Relaxed structures: InAl3N3As

In InAl3N3As, every Al atom was replaced by B or Ga. Each began in the structure of InAl3N3As, and the atoms and the lattice relaxed within its symmetry.

InAl3N3As (P3m1), relaxed in r2SCAN (our DFT code):
{"group": "P3m1", "cell": {"a": 3.394, "c": 11.442}, "sites": [["Al", "1b", "1/3", "2/3", 0.4588], ["Al", "1c", "2/3", "1/3", 0.2534], ["Al", "1c", "2/3", "1/3", 0.7825], ["As", "1b", "1/3", "2/3", 0.6738], ["In", "1b", "1/3", "2/3", 0.0171], ["N", "1b", "1/3", "2/3", 0.2113], ["N", "1c", "2/3", "1/3", 0.4184], ["N", "1c", "2/3", "1/3", 0.9447]]}

InB3N3As (P3m1), unstable to distortion according to a learned potential, relaxed in r2SCAN (our DFT code):
{"group": "P3m1", "cell": {"a": 2.713, "c": 15.386}, "sites": [["As", "1b", "1/3", "2/3", 0.7001], ["B", "1b", "1/3", "2/3", 0.4616], ["B", "1c", "2/3", "1/3", 0.2391], ["B", "1c", "2/3", "1/3", 0.7948], ["In", "1b", "1/3", "2/3", 0.9842], ["N", "1b", "1/3", "2/3", 0.2389], ["N", "1c", "2/3", "1/3", 0.4614], ["N", "1c", "2/3", "1/3", 0.8799]]}

InB3N3As (P3m1), unstable to distortion according to a learned potential, relaxed in PBEsol (our DFT code):
{"group": "P3m1", "cell": {"a": 2.7, "c": 15.306}, "sites": [["As", "1b", "1/3", "2/3", 0.699], ["B", "1b", "1/3", "2/3", 0.4591], ["B", "1c", "2/3", "1/3", 0.239], ["B", "1c", "2/3", "1/3", 0.7951], ["In", "1b", "1/3", "2/3", 0.9884], ["N", "1b", "1/3", "2/3", 0.2389], ["N", "1c", "2/3", "1/3", 0.4588], ["N", "1c", "2/3", "1/3", 0.8815]]}

InB3N3As (P3m1), unstable to distortion according to a learned potential, relaxed in BEEF-vdW (VASP):
{"group": "P3m1", "cell": {"a": 2.727, "c": 15.772}, "sites": [["As", "1b", "1/3", "2/3", 0.6996], ["B", "1b", "1/3", "2/3", 0.4631], ["B", "1c", "2/3", "1/3", 0.2404], ["B", "1c", "2/3", "1/3", 0.7938], ["In", "1b", "1/3", "2/3", 0.9827], ["N", "1b", "1/3", "2/3", 0.2402], ["N", "1c", "2/3", "1/3", 0.4628], ["N", "1c", "2/3", "1/3", 0.8775]]}

InB3N3As (P3m1), unstable to distortion according to a learned potential, relaxed in HSE06 (our DFT code) (doubtful: it relaxed to a cell whose proportions differ from the given one's by over 8%):
{"group": "P3m1", "cell": {"a": 2.709, "c": 16.754}, "sites": [["As", "1b", "1/3", "2/3", 0.7119], ["B", "1b", "1/3", "2/3", 0.4676], ["B", "1c", "2/3", "1/3", 0.2324], ["B", "1c", "2/3", "1/3", 0.8], ["In", "1b", "1/3", "2/3", 0.9707], ["N", "1b", "1/3", "2/3", 0.2323], ["N", "1c", "2/3", "1/3", 0.4675], ["N", "1c", "2/3", "1/3", 0.8777]]}

InGa3N3As (P3m1), relaxed in HSE06 (our DFT code):
{"group": "P3m1", "cell": {"a": 3.458, "c": 11.516}, "sites": [["As", "1b", "1/3", "2/3", 0.6793], ["Ga", "1b", "1/3", "2/3", 0.4656], ["Ga", "1c", "2/3", "1/3", 0.2499], ["Ga", "1c", "2/3", "1/3", 0.7811], ["In", "1b", "1/3", "2/3", 0.0135], ["N", "1b", "1/3", "2/3", 0.2027], ["N", "1c", "2/3", "1/3", 0.4196], ["N", "1c", "2/3", "1/3", 0.9483]]}

InGa3N3As (P3m1), held on the lattice of InAl3N3As, relaxed in r2SCAN (our DFT code):
{"group": "P3m1", "cell": {"a": 3.394, "c": 11.442}, "sites": [["As", "1b", "1/3", "2/3", 0.6768], ["Ga", "1b", "1/3", "2/3", 0.4655], ["Ga", "1c", "2/3", "1/3", 0.2505], ["Ga", "1c", "2/3", "1/3", 0.781], ["In", "1b", "1/3", "2/3", 0.0152], ["N", "1b", "1/3", "2/3", 0.2043], ["N", "1c", "2/3", "1/3", 0.4203], ["N", "1c", "2/3", "1/3", 0.9463]]}

InGa3N3As (P3m1), held on the lattice of InAl3N3As, relaxed in PBEsol (our DFT code):
{"group": "P3m1", "cell": {"a": 3.376, "c": 11.514}, "sites": [["As", "1b", "1/3", "2/3", 0.6751], ["Ga", "1b", "1/3", "2/3", 0.4639], ["Ga", "1c", "2/3", "1/3", 0.2502], ["Ga", "1c", "2/3", "1/3", 0.7829], ["In", "1b", "1/3", "2/3", 0.0168], ["N", "1b", "1/3", "2/3", 0.2046], ["N", "1c", "2/3", "1/3", 0.4198], ["N", "1c", "2/3", "1/3", 0.9467]]}

InGa3N3As (P3m1), held on the lattice of InAl3N3As, relaxed in BEEF-vdW (VASP):
{"group": "P3m1", "cell": {"a": 3.418, "c": 11.628}, "sites": [["As", "1b", "1/3", "2/3", 0.6759], ["Ga", "1b", "1/3", "2/3", 0.4647], ["Ga", "1c", "2/3", "1/3", 0.2502], ["Ga", "1c", "2/3", "1/3", 0.7826], ["In", "1b", "1/3", "2/3", 0.0162], ["N", "1b", "1/3", "2/3", 0.204], ["N", "1c", "2/3", "1/3", 0.4197], ["N", "1c", "2/3", "1/3", 0.9466]]}

InGa3N3As (P3m1), held on the lattice of InAl3N3As, relaxed in HSE06 (our DFT code):
{"group": "P3m1", "cell": {"a": 3.402, "c": 11.362}, "sites": [["As", "1b", "1/3", "2/3", 0.6775], ["Ga", "1b", "1/3", "2/3", 0.4655], ["Ga", "1c", "2/3", "1/3", 0.25], ["Ga", "1c", "2/3", "1/3", 0.7809], ["In", "1b", "1/3", "2/3", 0.0142], ["N", "1b", "1/3", "2/3", 0.2036], ["N", "1c", "2/3", "1/3", 0.4202], ["N", "1c", "2/3", "1/3", 0.9481]]}
